Relaxed structures: InSbTe2

Sheets with different numbers of (001) layers were taken from layered InSbTe2, stacked as in the bulk. Indices refer to the conventional cell of the ordered crystal (P21/m). Each sheet stands free in vacuum, and its atoms and in-plane lattice relaxed.

InSbTe2 (P21/m), relaxed in BEEF-vdW (VASP):
{"group": "P2_1/m", "cell": {"a": 4.575, "b": 4.578, "c": 13.213, "beta": 99.54}, "sites": [["In", "2e", 0.0765, 0.25, 0.1279], ["Sb", "2e", 0.3222, 0.25, 0.6453], ["Te", "2e", 0.197, 0.25, 0.3763], ["Te", "2e", 0.4194, 0.25, 0.8632]]}

InSbTe2 (P21/m), relaxed in r2SCAN+rVV10 (our DFT code):
{"group": "P2_1/m", "cell": {"a": 4.454, "b": 4.469, "c": 12.774, "beta": 99.53}, "sites": [["In", "2e", 0.0782, 0.25, 0.1258], ["Sb", "2e", 0.3143, 0.25, 0.6436], ["Te", "2e", 0.1955, 0.25, 0.375], ["Te", "2e", 0.4197, 0.25, 0.8676]]}

A sheet of InSbTe2 (P21/m), 1 layer, relaxed in rVV10 (our DFT code):
8
Lattice="4.5643 0 0 0 4.5648 0 0 0 22.6852" pbc="T T F"
In 1.141 0.071 6.647
Te 3.423 2.353 6.6
Sb 3.423 2.353 9.488
Te 1.141 0.069 9.804
Te 3.423 2.342 12.882
Sb 1.141 0.058 13.197
In 3.423 2.34 16.039
Te 1.141 0.058 16.085

A sheet of InSbTe2 (P21/m), 1 layer, relaxed in BEEF-vdW (VASP):
8
Lattice="4.5827 0 0 0 4.5836 0 0 0 22.6852" pbc="T T F"
In 1.146 0.069 6.616
Te 3.437 2.36 6.592
Sb 3.437 2.36 9.444
Te 1.146 0.068 9.771
Te 3.437 2.353 12.915
Sb 1.146 0.061 13.241
Te 1.146 0.061 16.094
In 3.437 2.352 16.07

A sheet of InSbTe2 (P21/m), 1 layer, relaxed in r2SCAN+rVV10 (our DFT code):
8
Lattice="4.471 0 0 0 4.4711 0 0 0 22.6852" pbc="T T F"
Te 3.353 2.303 6.684
In 1.118 0.068 6.783
Sb 3.353 2.303 9.519
Te 1.118 0.067 9.82
Te 3.353 2.295 12.865
Sb 1.118 0.059 13.166
In 3.353 2.293 15.903
Te 1.118 0.058 16.001

A sheet of InSbTe2 (P21/m), 2 layers, relaxed in rVV10 (our DFT code):
16
Lattice="4.5553 0 0 0 4.5706 0 0 0 35.5271" pbc="T T F"
In 1.139 0.052 6.64
Te 3.416 2.337 6.589
Sb 3.416 2.339 9.489
Te 1.139 0.053 9.782
Te 3.416 2.342 12.912
Sb 1.139 0.054 13.189
Te 1.139 0.055 16.047
In 3.416 2.337 16.193
In 1.139 2.491 19.334
Te 3.416 0.202 19.48
Sb 3.416 0.204 22.339
Te 1.139 2.486 22.615
Te 3.416 0.204 25.745
Sb 1.139 2.489 26.039
In 3.416 0.206 28.887
Te 1.139 2.491 28.938

A sheet of InSbTe2 (P21/m), 2 layers, relaxed in BEEF-vdW (VASP):
16
Lattice="4.5674 0 0 0 4.5938 0 0 0 35.5271" pbc="T T F"
In 1.142 0.065 6.513
Te 3.426 2.361 6.486
Sb 3.426 2.362 9.343
Te 1.142 0.063 9.659
Te 3.426 2.369 12.849
Sb 1.142 0.065 13.143
Te 1.142 0.073 15.974
In 3.426 2.368 16.1
In 1.142 2.485 19.427
Te 3.426 0.186 19.553
Sb 3.426 0.194 22.384
Te 1.142 2.484 22.678
Te 3.426 0.196 25.869
Sb 1.142 2.49 26.184
In 3.426 0.194 29.014
Te 1.142 2.492 29.041

A sheet of InSbTe2 (P21/m), 2 layers, relaxed in r2SCAN+rVV10 (our DFT code):
16
Lattice="4.4915 0 0 0 4.4332 0 0 0 35.5271" pbc="T T F"
Te 3.369 2.275 6.798
In 1.123 0.058 6.912
Sb 3.369 2.277 9.664
Te 1.123 0.06 9.931
Te 3.369 2.283 13.021
Sb 1.123 0.065 13.284
Te 1.123 0.066 16.091
In 3.369 2.28 16.183
In 1.123 2.403 19.344
Te 3.369 0.184 19.436
Sb 3.369 0.185 22.243
Te 1.123 2.4 22.506
Te 3.369 0.19 25.596
Sb 1.123 2.406 25.863
In 3.369 0.192 28.615
Te 1.123 2.408 28.729
